Relaxed structures: BaO

The crystal structure of BaO was changed from rocksalt to P63/m, P42/mnm, wurtzite or P63/mmc. The composition was held, and the atoms and the lattice relaxed within each structure's symmetry.

BaO (Fm-3m), relaxed in PBEsol+D3(BJ) (SIESTA):
{"group": "Fm-3m", "cell": {"a": 5.45}, "sites": [["Ba", "4a", 0, 0, 0], ["O", "4b", 0, 0, 0.5]]}

BaO (P63/m), relaxed in r2SCAN (our DFT code):
{"group": "P6_3/m", "cell": {"a": 10.03, "c": 4.401}, "sites": [["Ba", "6h", 0.08, 0.6751, 0.75], ["O", "6h", 0.074, 0.4162, 0.75]]}

BaO (P63/m), relaxed in PBEsol (our DFT code):
{"group": "P6_3/m", "cell": {"a": 9.935, "c": 4.347}, "sites": [["Ba", "6h", 0.0804, 0.6754, 0.75], ["O", "6h", 0.0739, 0.4178, 0.75]]}

BaO (P63/m), relaxed in LDA (VASP):
{"group": "P6_3/m", "cell": {"a": 9.811, "c": 4.318}, "sites": [["Ba", "6h", 0.0795, 0.6764, 0.75], ["O", "6h", 0.0738, 0.419, 0.75]]}

BaO (P63/m), relaxed in PBEsol+D3(BJ) (SIESTA):
{"group": "P6_3/m", "cell": {"a": 9.762, "c": 4.345}, "sites": [["Ba", "6h", 0.0789, 0.6774, 0.75], ["O", "6h", 0.073, 0.4175, 0.75]]}

BaO (P42/mnm), relaxed in r2SCAN (our DFT code):
{"group": "P4_2/mnm", "cell": {"a": 6.975, "c": 4.45}, "sites": [["Ba", "4f", 0.1907, 0.1907, 0], ["O", "4g", 0.178, 0.822, 0]]}

BaO (P42/mnm), relaxed in PBEsol (our DFT code):
{"group": "P4_2/mnm", "cell": {"a": 6.961, "c": 4.355}, "sites": [["Ba", "4f", 0.1892, 0.1892, 0], ["O", "4g", 0.1764, 0.8236, 0]]}

BaO (P63/mmc), started as wurtzite, relaxed in LDA (VASP):
{"group": "P6_3/mmc", "cell": {"a": 4.45, "c": 5.465}, "sites": [["Ba", "2d", "1/3", "2/3", 0.75], ["O", "2c", "1/3", "2/3", 0.25]]}

BaO (P63/mmc), started as wurtzite, relaxed in PBEsol+D3(BJ) (SIESTA):
{"group": "P6_3/mmc", "cell": {"a": 4.454, "c": 5.491}, "sites": [["Ba", "2d", "1/3", "2/3", 0.75], ["O", "2c", "1/3", "2/3", 0.25]]}

BaO (P63/mmc), started as P63/mmc, relaxed in PBEsol+D3(BJ) (SIESTA):
{"group": "P6_3/mmc", "cell": {"a": 3.715, "c": 6.49}, "sites": [["Ba", "2c", "1/3", "2/3", 0.25], ["O", "2a", 0, 0, 0]]}
